Relaxed structures: Ga6SeS5

Sheets with different numbers of layers were taken from layered Ga6SeS5, stacked as in the bulk. Each sheet stands free in vacuum, and its atoms and in-plane lattice relaxed.

A sheet of Ga6SeS5 (Cm), 1 layer, relaxed in PBE+D3(BJ) (GPAW):
12
Lattice="9.6352 -0.0012 0 -0.6898 3.5812 0 0 0 17.7817" pbc="T T F"
Se 4.125 0.795 6.475
S 6.908 3.188 6.638
S 0.657 1.984 6.652
Ga 6.223 1.199 7.717
Ga 2.719 2.381 7.725
Ga 8.943 3.58 7.749
Ga 0.001 0 10.2
Ga 6.201 1.194 10.171
Ga 2.749 2.386 10.179
S 2.071 0.399 11.276
S 8.256 1.59 11.282
S 4.82 2.785 11.25

A sheet of Ga6SeS5 (Cm), 2 layers, relaxed in PBE+D3(BJ) (GPAW):
24
Lattice="9.6359 -0.0011 0 -0.6898 3.5814 0 0 0 25.5296" pbc="T T F"
Se 4.129 0.795 6.461
S 0.656 1.984 6.646
S 6.908 3.188 6.628
Ga 6.224 1.199 7.709
Ga 2.723 2.382 7.709
Ga 8.941 3.579 7.741
Ga 6.206 1.195 10.164
Ga 2.754 2.388 10.159
Ga 8.94 3.579 10.191
S 2.071 0.399 11.247
S 4.821 2.786 11.238
S 8.258 1.591 11.276
Se 2.752 2.387 14.259
S 6.226 1.199 14.391
S 8.925 3.576 14.404
Ga 2.031 0.391 15.497
Ga 8.263 1.592 15.497
Ga 4.858 2.793 15.476
Ga 2.061 0.397 17.947
Ga 4.835 2.788 17.927
Ga 8.268 1.593 17.95
S 4.14 0.797 19.004
S 0.695 1.991 19.042
S 6.89 3.184 19.034
